Relaxed structures: InGa3Al2N6

In InGa3Al2N6, every In atom was replaced by Sc, Y or Bi. Each began in the structure of InGa3Al2N6, and the atoms and the lattice relaxed within its symmetry.

ScGa3Al2N6 (P3m1), relaxed in PBE (VASP):
{"group": "P3m1", "cell": {"a": 3.232, "c": 15.722}, "sites": [["Al", "1b", "1/3", "2/3", 0.6692], ["Al", "1c", "2/3", "1/3", 0.1597], ["Ga", "1b", "1/3", "2/3", 0.9981], ["Ga", "1c", "2/3", "1/3", 0.5079], ["Ga", "1c", "2/3", "1/3", 0.8316], ["N", "1b", "1/3", "2/3", 0.1246], ["N", "1b", "1/3", "2/3", 0.4664], ["N", "1b", "1/3", "2/3", 0.7908], ["N", "1c", "2/3", "1/3", 0.2799], ["N", "1c", "2/3", "1/3", 0.6343], ["N", "1c", "2/3", "1/3", 0.9578], ["Sc", "1b", "1/3", "2/3", 0.3298]]}

YGa3Al2N6 (P3m1), relaxed in PBE (VASP):
{"group": "P3m1", "cell": {"a": 3.268, "c": 16.043}, "sites": [["Al", "1b", "1/3", "2/3", 0.6735], ["Al", "1c", "2/3", "1/3", 0.1518], ["Ga", "1b", "1/3", "2/3", 0.9943], ["Ga", "1c", "2/3", "1/3", 0.5163], ["Ga", "1c", "2/3", "1/3", 0.8319], ["N", "1b", "1/3", "2/3", 0.1182], ["N", "1b", "1/3", "2/3", 0.4758], ["N", "1b", "1/3", "2/3", 0.7926], ["N", "1c", "2/3", "1/3", 0.2692], ["N", "1c", "2/3", "1/3", 0.64], ["N", "1c", "2/3", "1/3", 0.9555], ["Y", "1b", "1/3", "2/3", 0.3308]]}

BiGa3Al2N6 (P3m1), held on the lattice of InGa3Al2N6, relaxed in PBE (VASP):
{"group": "P3m1", "cell": {"a": 3.241, "c": 15.905}, "sites": [["Al", "1b", "1/3", "2/3", 0.6762], ["Al", "1c", "2/3", "1/3", 0.1386], ["Bi", "1b", "1/3", "2/3", 0.3339], ["Ga", "1b", "1/3", "2/3", 0.9868], ["Ga", "1c", "2/3", "1/3", 0.5254], ["Ga", "1c", "2/3", "1/3", 0.8293], ["N", "1b", "1/3", "2/3", 0.111], ["N", "1b", "1/3", "2/3", 0.4931], ["N", "1b", "1/3", "2/3", 0.7958], ["N", "1c", "2/3", "1/3", 0.2571], ["N", "1c", "2/3", "1/3", 0.6493], ["N", "1c", "2/3", "1/3", 0.9536]]}
